Relaxed structures: Hf2STe3

In Hf2STe3, every Hf atom was replaced by Ge, Zr or Sn. Each began in the structure of Hf2STe3, and the atoms and the lattice relaxed within its symmetry.

Hf2STe3 (P-3m1), relaxed in rev-vdW-DF2 (VASP):
{"group": "P-3m1", "cell": {"a": 7.66, "c": 6.72}, "sites": [["Hf", "1a", 0, 0, 0], ["Hf", "3e", 0, 0.5, 0], ["S", "2d", "1/3", "2/3", 0.1941], ["Te", "6i", 0.1665, 0.333, 0.7261]]}

Hf2STe3 (P-3m1), relaxed in r2SCAN+rVV10 (VASP):
{"group": "P-3m1", "cell": {"a": 7.729, "c": 6.782}, "sites": [["Hf", "1a", 0, 0, 0], ["Hf", "3e", 0, 0.5, 0], ["S", "2d", "1/3", "2/3", 0.1872], ["Te", "6i", 0.1663, 0.3325, 0.7331]]}

Ge2STe3 (P-3m1), unstable to distortion according to a learned potential, relaxed in r2SCAN+rVV10 (VASP):
{"group": "P-3m1", "cell": {"a": 7.943, "c": 5.496}, "sites": [["Ge", "1a", 0, 0, 0], ["Ge", "3e", 0, 0.5, 0], ["S", "2d", "1/3", "2/3", 0.21], ["Te", "6i", 0.1699, 0.3398, 0.6903]]}

Zr2STe3 (P-3m1), relaxed in rev-vdW-DF2 (VASP):
{"group": "P-3m1", "cell": {"a": 7.686, "c": 6.681}, "sites": [["S", "2d", "1/3", "2/3", 0.1991], ["Te", "6i", 0.1666, 0.3333, 0.7207], ["Zr", "1a", 0, 0, 0], ["Zr", "3e", 0, 0.5, 0]]}

Zr2STe3 (P-3m1), relaxed in r2SCAN+rVV10 (VASP):
{"group": "P-3m1", "cell": {"a": 7.779, "c": 6.762}, "sites": [["S", "2d", "1/3", "2/3", 0.1913], ["Te", "6i", 0.1664, 0.3328, 0.7284], ["Zr", "1a", 0, 0, 0], ["Zr", "3e", 0, 0.5, 0]]}

Ge2STe3 (P-3m1), held on the lattice of Hf2STe3, relaxed in rev-vdW-DF2 (VASP):
{"group": "P-3m1", "cell": {"a": 7.661, "c": 6.726}, "sites": [["Ge", "1a", 0, 0, 0], ["Ge", "3e", 0, 0.5, 0], ["S", "2d", "1/3", "2/3", 0.1914], ["Te", "6i", 0.1668, 0.3337, 0.7358]]}

Ge2STe3 (P-3m1), held on the lattice of Hf2STe3, relaxed in r2SCAN+rVV10 (VASP):
{"group": "P-3m1", "cell": {"a": 7.73, "c": 6.783}, "sites": [["Ge", "1a", 0, 0, 0], ["Ge", "3e", 0, 0.5, 0], ["S", "2d", "1/3", "2/3", 0.1834], ["Te", "6i", 0.1665, 0.333, 0.7476]]}
